Relaxed structures: Pb6S5Te

Films of Pb6S5Te with (110) faces were cut to different thicknesses. Each has the bulk's composition, and bare surfaces. Indices refer to the conventional cell of the ordered crystal (P2/m). On the cubic axes of the simpler crystal in which S and Te aren't told apart, (110) is of the type {211}. The in-plane lattice was held at the bulk's, and all atoms relaxed.

Pb6S5Te (P2/m), relaxed in PBEsol (our DFT code):
{"group": "P2/m", "cell": {"a": 7.334, "b": 4.24, "c": 10.388, "beta": 90.08}, "sites": [["Pb", "1f", 0, 0.5, 0.5], ["Pb", "1g", 0.5, 0, 0.5], ["Pb", "2m", 0.153, 0, 0.173], ["Pb", "2n", 0.3209, 0.5, 0.8169], ["S", "1b", 0, 0.5, 0], ["S", "2m", 0.1668, 0, 0.6557], ["S", "2n", 0.3331, 0.5, 0.3335], ["Te", "1d", 0.5, 0, 0]]}

Pb6S5Te (P2/m), relaxed in r2SCAN+rVV10 (our DFT code):
{"group": "P2/m", "cell": {"a": 7.383, "b": 4.27, "c": 10.457, "beta": 90.1}, "sites": [["Pb", "1f", 0, 0.5, 0.5], ["Pb", "1g", 0.5, 0, 0.5], ["Pb", "2m", 0.1531, 0, 0.1727], ["Pb", "2n", 0.3215, 0.5, 0.8169], ["S", "1b", 0, 0.5, 0], ["S", "2m", 0.1669, 0, 0.6558], ["S", "2n", 0.3331, 0.5, 0.3337], ["Te", "1d", 0.5, 0, 0]]}

Pb6S5Te (P2/m), relaxed in LDA (CP2K):
{"group": "P2/m", "cell": {"a": 7.221, "b": 4.177, "c": 10.225, "beta": 90.08}, "sites": [["Pb", "1f", 0, 0.5, 0.5], ["Pb", "1g", 0.5, 0, 0.5], ["Pb", "2m", 0.153, 0, 0.1731], ["Pb", "2n", 0.3209, 0.5, 0.817], ["S", "1b", 0, 0.5, 0], ["S", "2m", 0.1669, 0, 0.6554], ["S", "2n", 0.3331, 0.5, 0.3335], ["Te", "1d", 0.5, 0, 0]]}

The (110) surface of Pb6S5Te (P2/m), 3.7 Å film, relaxed in HSE06 (our DFT code):
12
Lattice="10.5091 0.0013 0 -0.011 8.5676 0 0 0 15.5472" pbc="T T F"
Pb 9.312 3.032 6.15
Pb 9.308 7.684 6.149
S 6.941 3.202 6.978
S 6.936 7.518 6.976
S 0 1.074 7.774
Pb 5.255 1.074 7.774
Te -0.005 5.357 7.774
Pb 5.249 5.358 7.774
S 3.562 3.198 8.571
S 3.557 7.514 8.569
Pb 1.19 3.032 9.398
Pb 1.186 7.684 9.397

The (110) surface of Pb6S5Te (P2/m), 3.7 Å film, relaxed in PBEsol (our DFT code):
12
Lattice="10.3867 0.0016 0 -0.0107 8.4722 0 0 0 15.5472" pbc="T T F"
Pb 9.226 2.987 6.133
Pb 9.222 7.61 6.132
S 6.842 7.433 6.948
S 6.851 3.168 6.959
S 0 1.062 7.774
Pb 5.194 1.062 7.774
Te -0.005 5.298 7.774
Pb 5.188 5.299 7.774
S 3.534 3.164 8.599
S 3.526 7.429 8.588
Pb 1.155 2.987 9.415
Pb 1.15 7.61 9.414

The (110) surface of Pb6S5Te (P2/m), 3.7 Å film, relaxed in r2SCAN (our DFT code):
12
Lattice="10.5183 -0.0002 0 -0.0123 8.5794 0 0 0 15.5472" pbc="T T F"
Pb 9.328 3.031 6.141
Pb 9.322 7.696 6.141
S 6.962 3.205 7.007
S 6.956 7.528 7.006
S 0 1.075 7.774
Pb 5.259 1.075 7.774
Te -0.006 5.365 7.774
Pb 5.253 5.365 7.774
S 3.55 3.201 8.541
S 3.544 7.524 8.54
Pb 1.184 3.033 9.406
Pb 1.178 7.698 9.406

The (110) surface of Pb6S5Te (P2/m), 3.7 Å film, relaxed in r2SCAN+rVV10 (our DFT code):
12
Lattice="10.4581 -0.0003 0 -0.0123 8.528 0 0 0 15.5472" pbc="T T F"
Pb 9.29 3.011 6.127
Pb 9.285 7.652 6.127
S 6.93 3.186 7.001
S 6.924 7.483 7
S 0 1.069 7.774
Pb 5.229 1.068 7.774
Te -0.006 5.333 7.774
Pb 5.223 5.332 7.774
S 3.522 3.182 8.547
S 3.516 7.479 8.546
Pb 1.161 3.013 9.42
Pb 1.156 7.654 9.42

The (110) surface of Pb6S5Te (P2/m), 3.7 Å film, relaxed in LDA (CP2K):
12
Lattice="10.225 0.0001 0 -0.0116 8.3431 0 0 0 15.5472" pbc="T T F"
Pb 9.066 2.933 6.152
Pb 9.061 7.499 6.151
S 6.744 3.117 6.992
S 6.738 7.322 6.991
S 0 1.045 7.774
Pb 5.113 1.046 7.774
Te -0.006 5.217 7.774
Pb 5.107 5.217 7.774
S 3.475 3.112 8.556
S 3.47 7.318 8.555
Pb 1.152 2.935 9.396
Pb 1.147 7.501 9.395

The (110) surface of Pb6S5Te (P2/m), 7.3 Å film, relaxed in HSE06 (our DFT code):
24
Lattice="10.5091 0.0013 0 -0.011 8.5676 0 0 0 19.2175" pbc="T T F"
S 3.709 3.212 6.573
S 3.659 7.51 6.619
Pb 8.3 3.017 6.957
Pb 8.292 7.708 6.977
Te 10.111 5.364 7.314
Pb 5.041 1.086 7.535
Pb 5.032 5.354 7.532
S 9.936 1.082 7.729
Pb 1.872 3.191 8.627
Pb 1.877 7.523 8.681
S 7.062 3.219 9.407
S 7.155 7.508 9.472
S 3.343 5.355 9.745
S 3.448 1.077 9.811
Pb 8.622 5.34 10.537
Pb 8.638 1.104 10.59
S 0.573 3.214 11.488
Pb 5.469 3.209 11.682
Pb 5.466 7.51 11.685
Te 0.387 7.499 11.904
Pb 2.207 5.155 12.241
Pb 2.209 1.279 12.26
S 6.801 1.083 12.645
S 6.84 5.354 12.598

The (110) surface of Pb6S5Te (P2/m), 7.3 Å film, relaxed in PBEsol (our DFT code):
24
Lattice="10.3867 0.0016 0 -0.0107 8.4722 0 0 0 19.2175" pbc="T T F"
S 3.778 3.181 6.563
S 3.724 7.424 6.617
Pb 8.221 2.961 7.023
Pb 8.206 7.642 7.046
Pb 5.11 1.072 7.55
Te 10.007 5.304 7.483
Pb 5.114 5.298 7.557
S 9.874 1.069 7.882
Pb 1.907 3.147 8.596
Pb 1.901 7.45 8.664
S 6.907 3.181 9.409
S 6.996 7.425 9.48
S 3.38 5.296 9.738
S 3.48 1.067 9.809
Pb 8.48 1.101 10.621
Pb 8.476 5.27 10.553
S 0.513 3.179 11.336
Pb 5.278 3.176 11.668
Te 0.37 7.416 11.735
Pb 5.263 7.422 11.661
Pb 2.166 1.287 12.195
Pb 2.171 5.078 12.172
S 6.653 5.297 12.601
S 6.609 1.067 12.655

The (110) surface of Pb6S5Te (P2/m), 7.3 Å film, relaxed in r2SCAN (our DFT code):
24
Lattice="10.5183 -0.0002 0 -0.0123 8.5794 0 0 0 19.2175" pbc="T T F"
S 3.726 3.217 6.57
S 3.668 7.519 6.617
Pb 8.31 3.017 6.95
Pb 8.299 7.718 6.972
Te 10.131 5.37 7.311
Pb 5.067 1.086 7.539
Pb 5.061 5.363 7.535
S 9.958 1.082 7.74
Pb 1.877 3.191 8.625
Pb 1.881 7.536 8.683
S 7.055 3.222 9.397
S 7.146 7.518 9.465
S 3.464 1.078 9.821
S 3.36 5.361 9.752
Pb 8.625 5.343 10.535
Pb 8.641 1.109 10.592
S 0.56 3.218 11.477
Pb 5.451 3.214 11.679
Pb 5.445 7.517 11.682
Te 0.374 7.51 11.906
Pb 2.207 5.161 12.246
Pb 2.208 1.283 12.267
S 6.792 1.083 12.647
S 6.838 5.36 12.6

The (110) surface of Pb6S5Te (P2/m), 7.3 Å film, relaxed in r2SCAN+rVV10 (our DFT code):
24
Lattice="10.4581 -0.0003 0 -0.0123 8.528 0 0 0 19.2175" pbc="T T F"
S 3.728 3.199 6.575
S 3.664 7.474 6.622
Pb 8.259 2.998 6.962
Pb 8.246 7.671 6.987
Te 10.081 5.337 7.356
Pb 5.073 1.077 7.545
Pb 5.071 5.334 7.542
S 9.91 1.074 7.771
Pb 1.878 3.167 8.625
Pb 1.876 7.496 8.685
S 6.986 3.204 9.392
S 7.081 7.472 9.465
S 3.472 1.07 9.826
S 3.365 5.33 9.752
Pb 8.57 5.306 10.532
Pb 8.58 1.107 10.593
S 0.548 3.2 11.447
Pb 5.385 3.198 11.672
Pb 5.375 7.468 11.675
Te 0.365 7.466 11.861
Pb 2.2 5.131 12.231
Pb 2.199 1.276 12.255
S 6.73 1.076 12.642
S 6.782 5.328 12.595

The (110) surface of Pb6S5Te (P2/m), 7.3 Å film, relaxed in LDA (CP2K):
24
Lattice="10.225 0.0001 0 -0.0116 8.3431 0 0 0 19.2175" pbc="T T F"
S 3.733 3.132 6.618
S 3.682 7.309 6.668
Pb 8.081 2.924 7.038
Pb 8.063 7.514 7.062
Te 9.854 5.22 7.519
Pb 5.06 1.055 7.575
Pb 5.067 5.217 7.576
S 9.694 1.05 7.891
Pb 1.907 3.1 8.645
Pb 1.895 7.336 8.706
S 6.778 3.136 9.406
S 6.863 7.307 9.477
S 3.351 5.218 9.74
S 3.447 1.046 9.812
Pb 8.319 5.189 10.512
Pb 8.318 1.082 10.573
S 0.531 3.132 11.326
Pb 5.165 3.127 11.642
Pb 5.147 7.308 11.641
Te 0.359 7.305 11.698
Pb 2.144 1.258 12.179
Pb 2.15 5.012 12.156
S 6.532 5.216 12.55
S 6.492 1.049 12.6

The (110) surface of Pb6S5Te (P2/m), 11.0 Å film, relaxed in HSE06 (our DFT code):
36
Lattice="10.5091 0.0013 0 -0.011 8.5676 0 0 0 22.8879" pbc="T T F"
S 3.627 7.514 6.637
S 3.537 3.192 6.703
Pb 8.437 3.02 6.864
Pb 8.425 7.716 6.947
Te 10.282 5.352 7.42
Pb 5.049 1.094 7.542
Pb 5.042 5.335 7.519
S 10.075 1.117 7.819
Pb 2.017 7.513 8.755
Pb 1.944 3.19 8.85
S 6.961 3.236 9.089
S 7.062 7.484 9.197
S 3.672 1.075 10.015
S 3.622 5.364 9.953
Pb 8.716 5.268 10.244
Pb 8.716 1.204 10.345
S 0 3.221 11.444
Pb 5.255 3.221 11.444
Te -0.005 7.505 11.444
Pb 5.249 7.505 11.444
Pb 1.794 5.238 12.543
Pb 1.794 1.175 12.644
S 6.888 1.079 12.935
S 6.837 5.368 12.872
S 3.437 7.527 13.691
S 3.549 3.207 13.798
Pb 8.566 3.252 14.038
Pb 8.482 7.497 14.133
S 0.435 5.326 15.069
Pb 5.461 5.349 15.346
Pb 5.468 1.108 15.368
Te 0.228 1.091 15.468
Pb 2.074 7.295 15.941
Pb 2.073 3.423 16.024
S 6.972 3.251 16.184
S 6.872 7.497 16.251

The (110) surface of Pb6S5Te (P2/m), 11.0 Å film, relaxed in PBEsol (our DFT code):
36
Lattice="10.3867 0.0016 0 -0.0107 8.4722 0 0 0 22.8879" pbc="T T F"
S 3.582 7.431 6.679
S 3.493 3.159 6.756
Pb 8.35 2.958 6.903
Pb 8.338 7.65 6.975
Te 10.185 5.291 7.452
Pb 5.021 1.08 7.591
Pb 5.007 5.279 7.574
S 10.03 1.097 7.876
Pb 1.957 7.448 8.793
Pb 1.883 3.144 8.905
S 6.853 3.192 9.111
S 6.958 7.408 9.216
S 3.568 5.309 10.006
S 3.606 1.062 10.066
Pb 8.592 5.204 10.264
Pb 8.58 1.186 10.374
S 0 3.185 11.444
Pb 5.194 3.186 11.444
Te -0.005 7.421 11.444
Pb 5.188 7.422 11.444
Pb 1.808 5.185 12.514
Pb 1.795 1.167 12.624
S 6.782 5.31 12.821
S 6.82 1.063 12.882
S 3.419 7.436 13.672
S 3.535 3.179 13.777
Pb 8.505 3.227 13.983
Pb 8.42 7.395 14.095
S 0.357 5.274 15.012
Pb 5.38 1.092 15.314
Pb 5.366 5.292 15.297
Te 0.202 1.08 15.436
Pb 2.039 7.193 15.912
Pb 2.038 3.413 15.985
S 6.895 3.213 16.132
S 6.795 7.413 16.209

The (110) surface of Pb6S5Te (P2/m), 11.0 Å film, relaxed in r2SCAN (our DFT code):
36
Lattice="10.5183 -0.0002 0 -0.0123 8.5794 0 0 0 22.8879" pbc="T T F"
S 3.627 7.523 6.626
S 3.537 3.195 6.696
Pb 8.438 3.019 6.855
Pb 8.425 7.726 6.935
Te 10.292 5.356 7.415
Pb 5.061 1.094 7.533
Pb 5.055 5.341 7.508
S 10.09 1.116 7.819
Pb 2.012 7.529 8.751
Pb 1.939 3.19 8.852
S 6.96 3.237 9.088
S 7.059 7.493 9.193
S 3.675 1.075 10.017
S 3.628 5.372 9.95
Pb 8.716 5.272 10.248
Pb 8.714 1.204 10.351
S 0 3.225 11.444
Pb 5.259 3.225 11.444
Te -0.006 7.515 11.444
Pb 5.253 7.515 11.444
Pb 1.804 5.247 12.537
Pb 1.802 1.178 12.64
S 6.89 1.078 12.937
S 6.843 5.375 12.87
S 3.447 7.536 13.695
S 3.558 3.213 13.8
Pb 8.579 3.26 14.036
Pb 8.494 7.501 14.137
S 0.429 5.335 15.069
Pb 5.463 1.109 15.38
Pb 5.457 5.356 15.354
Te 0.226 1.094 15.473
Pb 2.08 3.431 16.033
Pb 2.081 7.304 15.953
S 6.981 3.255 16.192
S 6.879 7.507 16.262

The (110) surface of Pb6S5Te (P2/m), 11.0 Å film, relaxed in r2SCAN+rVV10 (our DFT code):
36
Lattice="10.4581 -0.0003 0 -0.0123 8.528 0 0 0 22.8879" pbc="T T F"
S 3.598 7.478 6.641
S 3.509 3.176 6.716
Pb 8.389 2.996 6.87
Pb 8.376 7.682 6.947
Te 10.238 5.324 7.439
Pb 5.042 1.087 7.545
Pb 5.035 5.311 7.522
S 10.049 1.106 7.842
Pb 1.983 7.493 8.766
Pb 1.911 3.167 8.875
S 6.908 3.214 9.096
S 7.01 7.452 9.201
S 3.649 1.068 10.033
S 3.606 5.342 9.963
Pb 8.653 5.238 10.265
Pb 8.647 1.193 10.365
S 0 3.206 11.444
Pb 5.229 3.206 11.444
Te -0.006 7.47 11.444
Pb 5.223 7.47 11.444
Pb 1.811 5.219 12.522
Pb 1.805 1.173 12.623
S 6.852 1.069 12.925
S 6.809 5.344 12.855
S 3.436 7.488 13.687
S 3.55 3.197 13.792
Pb 8.547 3.245 14.013
Pb 8.463 7.446 14.122
S 0.409 5.305 15.046
Pb 5.416 5.325 15.343
Te 0.22 1.088 15.449
Pb 5.423 1.1 15.366
Pb 2.07 7.258 15.941
Pb 2.069 3.415 16.018
S 6.949 3.235 16.172
S 6.848 7.461 16.247

The (110) surface of Pb6S5Te (P2/m), 11.0 Å film, relaxed in LDA (CP2K):
36
Lattice="10.225 0.0001 0 -0.0116 8.3431 0 0 0 22.8879" pbc="T T F"
S 3.444 3.111 6.84
S 3.53 7.316 6.763
Pb 8.179 2.918 6.953
Pb 8.168 7.523 7.021
Te 10.018 5.206 7.496
Pb 4.955 5.198 7.632
Pb 4.965 1.064 7.653
S 9.837 1.078 7.904
Pb 1.933 7.334 8.839
Pb 1.859 3.097 8.957
S 6.736 3.147 9.155
S 6.84 7.288 9.252
S 3.514 5.228 10.025
S 3.554 1.043 10.087
Pb 8.466 5.126 10.261
Pb 8.446 1.162 10.37
S 0 3.136 11.444
Pb 5.113 3.136 11.444
Te -0.006 7.308 11.444
Pb 5.107 7.308 11.444
Pb 1.779 5.111 12.518
Pb 1.759 1.147 12.627
S 6.671 5.23 12.801
S 6.711 1.045 12.863
S 3.374 7.328 13.636
S 3.489 3.126 13.733
Pb 8.366 3.176 13.931
Pb 8.281 7.282 14.049
S 0.388 5.195 14.984
Pb 5.26 5.209 15.235
Pb 5.27 1.075 15.256
Te 0.207 1.067 15.392
Pb 2.046 3.354 15.935
Pb 2.045 7.093 15.867
S 6.781 3.162 16.047
S 6.683 7.299 16.125
